Crystal record: FeRuPd2 (P3m1)

This crystal was built from FeCoPd2 (P3m1; itself made from Co by substitution) by replacing Co by Ru.

Method
PBEsol: plane-wave DFT (VASP), gave the structure
SevenNet-l3i5: machine-learned potential, relaxed for itself
v2-sregTM: meta-GGA DFT (VASP), at the PBEsol geometry

Computing times, on virtual CPUs of a shared Intel Xeon server
Method | k-points | One run
PBEsol (VASP) | 17×17×5 | not given
r2SCAN (GPAW) | 17×17×5 | 8 min on 8 CPUs
v2-sregTM (VASP) | 17×17×5 | not given
SevenNet-l3i5 | n/a | under 1 s on 1 CPU
PBEsol+DMFT (w2dynamics) | 24×24×6 | not given
One run is the wall time to compute the 4-atom cell from scratch, at fixed geometry with those k-points, plus any analysis of its bands, orbitals and charges, which differs between methods. DMFT's k-points and times are for primitive cells, which can have fewer atoms, and one run covers its bands and all the iterations of its loop.

The Fermi velocity is from interpolated bands, which at times puts it 10 to 20% too low. v2-sregTM is a simplified and regularised form of Tao and Mo's meta-GGA. The density of states is a broadened average over interpolated bands, and can be 20% or more from the value at the Fermi level itself. Bulk FeRuPd2 was computed with parallel spins. At its relaxed geometry under PBEsol, the lower of two antiparallel starts ends within 15 meV per magnetic atom, so the true order is left open.

Structure
The crystal is trigonal, P3m1 (No. 156), with a = 2.676 Å, c = 8.644 Å. Its sites are Fe 1c (2/3, 1/3, 0.757); Ru 1a (0, 0, 0.982); Pd 1b (1/3, 2/3, 0.245), 1a (0, 0, 0.516).

Stability
At 0 K, SevenNet-l3i5 finds it unstable, with imaginary vibration in a supercell of 64 atoms (down to 48i cm⁻¹). In PBEsol it is unstable against its elements.

Properties
Property | PBEsol | SevenNet-l3i5 | v2-sregTM
Formation energy (eV/atom) | 0.068 | 0.156 | n/a
Spin moment per atom (μB) | 0.50 | n/a | 0.54
Volume per atom (Å³) | 13.40 | 14.84 | n/a
Bulk modulus (GPa) | n/a | 167 | n/a
Density of states at E_F (states/eV per atom) | 1.03 | n/a | 0.94
Mean Fermi velocity (10⁵ m/s) | 3.5 | n/a | 3.6

It has no band gap in PBEsol, and the states at the Fermi level are mainly Pd d, Fe d and Ru d. RPA@PBEsol in the program VASP has no result, as its orbitals don't keep the cell's spin state. Dynamical mean-field theory (PBEsol+DMFT in w2dynamics; U = 6.6 eV and J = 0.82 eV on Fe d; U = 5.1 eV and J = 0.7 eV on Pd d; U = 4.7 eV and J = 0.62 eV on Ru d) describes the paramagnet at 600 K. Such results depend on U and J. The paramagnet is a bad metal, in which d electrons of Fe scatter too strongly to form quasiparticles, so it has no mass enhancement. It has unscreened d moments of up to 1.9 μB.